Monoclinic CsNaCdO2 from first principles

CsNaCdO2 was built from CsLiCdO2 (P-1) by replacing Li by Na.

Method
We optimised the atoms and lattice with plane-wave r2SCAN, keeping the symmetry. We then ran the hybrid HSE06 and the hybrid HISS+SOC on the result. For comparison we relaxed it with PBEsol.

Computing times, on virtual CPUs of a shared AMD EPYC server
Method | k-points | One run
r2SCAN | 7×7×3 | 73 s on 1 CPU
PBEsol | 7×7×3 | 51 s on 1 CPU
r2SCAN+D3(BJ)-ATM | 7×7×3 | 41 s on 1 CPU
HISS+SOC | 4×4×2 | 4 min on 4 CPUs
HSE06 | 4×4×2 | 69 s on 1 CPU
One run is the wall time to compute the 10-atom cell from scratch, at fixed geometry with those k-points, plus any analysis of its bands, orbitals and charges, which differs between methods. Semilocal runs correct the energies, forces and stresses of HSE06 for a coarse k-mesh, and a single run's time leaves them out.

HISS is a doubly range-separated hybrid on PBE, with exact exchange only at middle range. The HSE06 k-mesh is coarse, which can put its gap about 0.05 eV off.

Structure
data_CsNaCdO2
_symmetry_space_group_name_H-M 'C2/m'
_symmetry_Int_Tables_number 12
_cell_length_a 12.203
_cell_length_b 3.909
_cell_length_c 8.316
_cell_angle_alpha 90
_cell_angle_beta 100.9
_cell_angle_gamma 90
loop_
_atom_site_label
_atom_site_fract_x
_atom_site_fract_y
_atom_site_fract_z
Na1 0.3172 0 0.4483
O1 0.3879 0 0.2096
O2 0.126 0 0.4388
Cd1 0.0478 0 0.683
Cs1 0.6565 0 0.1428

Na has 4 O at 2.22 to 2.32 Å; Cd has 4 O at 2.17 to 2.40 Å.

Properties
Property | Method and value
Band gap (eV) | r2SCAN gives 1.64, HSE06 gives 2.50, PBEsol gives 1.19, HISS+SOC gives 3.18
Formation energy (eV/atom) | r2SCAN gives −1.298, PBEsol gives −1.169
Volume per atom (Å³) | r2SCAN gives 19.48, PBEsol gives 19.17
Mean static permittivity | r2SCAN gives 11.6
Harmonic-mean electron mass (m_e) | r2SCAN gives 0.320, HSE06 gives 0.325, PBEsol gives 0.291
Long-wavelength refractive index | r2SCAN gives 1.93
Highest TO phonon at Γ (cm⁻¹) | r2SCAN gives 479, PBEsol gives 471

In r2SCAN the gap is indirect; the valence edge is mainly O p.

Stability
At 0 K, r2SCAN finds no imaginary vibration at the zone centre, though PBEsol finds almost no stiffness against one strain.